Relaxed structures: Nb3VSe4Te4

The amount of I in Nb3VSe4Te4 was varied, by putting it in place of one Te atom (site 3 of 4) in cells of 36 and 12 atoms. In each cell the atoms and the lattice relaxed.

Nb3VSe4Te4 (P3m1), spin-polarized, relaxed in PBE+D3(BJ) (VASP):
{"group": "P3m1", "cell": {"a": 3.5, "c": 25.329}, "sites": [["Nb", "1a", 0, 0, 0.0041], ["Nb", "1a", 0, 0, 0.2411], ["Nb", "1b", "1/3", "2/3", 0.4959], ["Se", "1b", "1/3", "2/3", 0.0693], ["Se", "1b", "1/3", "2/3", 0.939], ["Se", "1c", "2/3", "1/3", 0.1763], ["Se", "1c", "2/3", "1/3", 0.3065], ["Te", "1a", 0, 0, 0.4207], ["Te", "1a", 0, 0, 0.5706], ["Te", "1c", "2/3", "1/3", 0.6899], ["Te", "1c", "2/3", "1/3", 0.8275], ["V", "1a", 0, 0, 0.7591]]}

I substituting for Te (site 3 of 4) in Nb3VSe4Te4 (P3m1), 8.33% I, spin-polarized, relaxed in PBE+D3(BJ) (VASP):
{"group": "P31m", "cell": {"a": 6.074, "c": 25.341}, "sites": [["I", "1a", 0, 0, 0.4218], ["Nb", "1a", 0, 0, 0.0038], ["Nb", "1a", 0, 0, 0.2406], ["Nb", "2b", "1/3", "2/3", 0.0038], ["Nb", "2b", "1/3", "2/3", 0.2404], ["Nb", "3c", 0, 0.3353, 0.4969], ["Se", "3c", 0, 0.3333, 0.9388], ["Se", "3c", 0, 0.3333, 0.0686], ["Se", "3c", 0, 0.6656, 0.3056], ["Se", "3c", 0, 0.667, 0.1757], ["Te", "1a", 0, 0, 0.5711], ["Te", "2b", "1/3", "2/3", 0.4218], ["Te", "2b", "1/3", "2/3", 0.571], ["Te", "3c", 0, 0.6665, 0.6902], ["Te", "3c", 0, 0.6667, 0.8277], ["V", "1a", 0, 0, 0.7593], ["V", "2b", "1/3", "2/3", 0.7594]]}

I substituting for Te (site 3 of 4) in Nb3VSe4Te4 (P3m1), 25% I, spin-polarized, relaxed in PBE+D3(BJ) (VASP):
12
Lattice="1.7538 0 3.0377 -3.5077 0 0 0 -25.4805 0" pbc="T T T"
V 0 -19.374 0
Te 0 -14.551 0
I 0 -10.756 0
Nb 0 -6.097 0
Nb 0 -0.09 0
Se -1.754 -23.922 1.013
Nb -1.754 -12.681 1.013
Se -1.754 -1.734 1.013
Te 0 -21.104 2.025
Te 0 -17.622 2.025
Se 0 -7.752 2.025
Se 0 -4.46 2.025
